Relaxed structures: InTaO4

In InTaO4, one In atom in 8 was replaced by Al or Hg. All runs used one cell of 48 atoms, in which the atoms and the lattice relaxed.

Al substituting for In in InTaO4 (P2/c), 1 in 8, relaxed in PBEsol:
{"group": "C2", "cell": {"a": 13.907, "b": 11.52, "c": 9.587, "beta": 132.41}, "sites": [["Al", "2a", 0, 0.4553, 0], ["In", "2a", 0, 0.9662, 0], ["In", "2b", 0, 0.4649, 0.5], ["In", "2b", 0, 0.9616, 0.5], ["In", "4c", 0.2464, 0.2857, 0.2478], ["In", "4c", 0.2482, 0.2897, 0.7483], ["O", "4c", 0.0676, 0.3222, 0.1825], ["O", "4c", 0.0736, 0.3157, 0.6955], ["O", "4c", 0.0749, 0.8148, 0.1937], ["O", "4c", 0.0797, 0.815, 0.7016], ["O", "4c", 0.0835, 0.5636, 0.2165], ["O", "4c", 0.0935, 0.0741, 0.7345], ["O", "4c", 0.095, 0.5744, 0.7378], ["O", "4c", 0.0968, 0.0749, 0.2401], ["O", "4c", 0.1544, 0.6755, 0.5079], ["O", "4c", 0.1565, 0.1744, 0.0146], ["O", "4c", 0.1577, 0.4413, 0.0481], ["O", "4c", 0.159, 0.1766, 0.5162], ["O", "4c", 0.1609, 0.678, 0.0189], ["O", "4c", 0.1739, 0.4356, 0.5522], ["O", "4c", 0.1747, 0.9326, 0.5554], ["O", "4c", 0.1751, 0.9344, 0.0505], ["Ta", "4c", 0.0011, 0.2115, 0.2473], ["Ta", "4c", 0.0031, 0.7107, 0.7561], ["Ta", "4c", 0.2433, 0.5391, 0.4861], ["Ta", "4c", 0.2473, 0.5361, 0.0045]]}

Hg substituting for In in InTaO4 (P2/c), 1 in 8, spin-polarized, relaxed in HSE06:
{"group": "C2", "cell": {"a": 13.954, "b": 11.657, "c": 9.701, "beta": 132.28}, "sites": [["Hg", "2a", 0, 0.4651, 0], ["In", "2a", 0, 0.9622, 0], ["In", "2b", 0, 0.4626, 0.5], ["In", "2b", 0, 0.9633, 0.5], ["In", "4c", 0.2497, 0.7855, 0.2498], ["In", "4c", 0.25, 0.7875, 0.7497], ["O", "4c", 0.0756, 0.8144, 0.6951], ["O", "4c", 0.0757, 0.8148, 0.1958], ["O", "4c", 0.0759, 0.3139, 0.6954], ["O", "4c", 0.0793, 0.3074, 0.2027], ["O", "4c", 0.0914, 0.0715, 0.235], ["O", "4c", 0.0922, 0.5733, 0.7354], ["O", "4c", 0.0946, 0.0722, 0.7376], ["O", "4c", 0.0977, 0.5774, 0.2469], ["O", "4c", 0.155, 0.678, 0.0108], ["O", "4c", 0.1554, 0.1753, 0.5137], ["O", "4c", 0.1578, 0.6775, 0.5166], ["O", "4c", 0.1584, 0.1773, 0.0136], ["O", "4c", 0.1742, 0.4373, 0.0551], ["O", "4c", 0.1743, 0.9359, 0.5537], ["O", "4c", 0.175, 0.4355, 0.5562], ["O", "4c", 0.1761, 0.9368, 0.0555], ["Ta", "4c", 0, 0.2096, 0.2526], ["Ta", "4c", 0.0019, 0.7116, 0.2529], ["Ta", "4c", 0.2484, 0.0382, 0.4965], ["Ta", "4c", 0.2497, 0.5423, 0.9969]]}

Hg substituting for In in InTaO4 (P2/c), 1 in 8, spin-polarized, relaxed in PBEsol:
{"group": "C2", "cell": {"a": 13.97, "b": 11.664, "c": 9.7, "beta": 132.33}, "sites": [["Hg", "2a", 0, 0.4646, 0], ["In", "2a", 0, 0.9625, 0], ["In", "2b", 0, 0.4628, 0.5], ["In", "2b", 0, 0.9636, 0.5], ["In", "4c", 0.2497, 0.7855, 0.2499], ["In", "4c", 0.2498, 0.7875, 0.75], ["O", "4c", 0.0753, 0.8152, 0.6951], ["O", "4c", 0.0755, 0.8157, 0.1958], ["O", "4c", 0.0759, 0.3149, 0.6956], ["O", "4c", 0.0798, 0.3079, 0.2033], ["O", "4c", 0.0913, 0.0724, 0.2344], ["O", "4c", 0.0921, 0.574, 0.7348], ["O", "4c", 0.0945, 0.0728, 0.7371], ["O", "4c", 0.098, 0.5785, 0.2466], ["O", "4c", 0.1551, 0.6772, 0.0113], ["O", "4c", 0.1553, 0.1747, 0.5142], ["O", "4c", 0.1578, 0.6769, 0.5171], ["O", "4c", 0.1581, 0.1768, 0.0139], ["O", "4c", 0.1744, 0.9353, 0.554], ["O", "4c", 0.175, 0.4347, 0.5557], ["O", "4c", 0.1753, 0.4361, 0.055], ["O", "4c", 0.1761, 0.9359, 0.0557], ["Ta", "4c", 0.0004, 0.2096, 0.7478], ["Ta", "4c", 0.0019, 0.7114, 0.2526], ["Ta", "4c", 0.2483, 0.0384, 0.4964], ["Ta", "4c", 0.2496, 0.5418, 0.9971]]}

Hg substituting for In in InTaO4 (P2/c), 1 in 8, spin-polarized, relaxed in r2SCAN:
{"group": "C2", "cell": {"a": 13.985, "b": 11.658, "c": 9.715, "beta": 132.31}, "sites": [["Hg", "2a", 0, 0.4654, 0], ["In", "2a", 0, 0.9625, 0], ["In", "2b", 0, 0.4628, 0.5], ["In", "2b", 0, 0.9639, 0.5], ["In", "4c", 0.2496, 0.785, 0.2498], ["In", "4c", 0.2499, 0.7874, 0.75], ["O", "4c", 0.0753, 0.8153, 0.6951], ["O", "4c", 0.0756, 0.8156, 0.196], ["O", "4c", 0.0761, 0.3148, 0.6957], ["O", "4c", 0.0798, 0.3079, 0.2035], ["O", "4c", 0.0915, 0.0719, 0.2345], ["O", "4c", 0.0923, 0.5736, 0.735], ["O", "4c", 0.0948, 0.0726, 0.7375], ["O", "4c", 0.0987, 0.5783, 0.2476], ["O", "4c", 0.1546, 0.6774, 0.0109], ["O", "4c", 0.1549, 0.1751, 0.5137], ["O", "4c", 0.1575, 0.6773, 0.5171], ["O", "4c", 0.158, 0.1771, 0.0138], ["O", "4c", 0.1744, 0.9354, 0.5538], ["O", "4c", 0.175, 0.4346, 0.5558], ["O", "4c", 0.1758, 0.436, 0.0551], ["O", "4c", 0.1759, 0.9359, 0.0556], ["Ta", "4c", 0.0002, 0.2102, 0.7476], ["Ta", "4c", 0.0019, 0.712, 0.2529], ["Ta", "4c", 0.2481, 0.0377, 0.496], ["Ta", "4c", 0.2498, 0.5417, 0.9968]]}
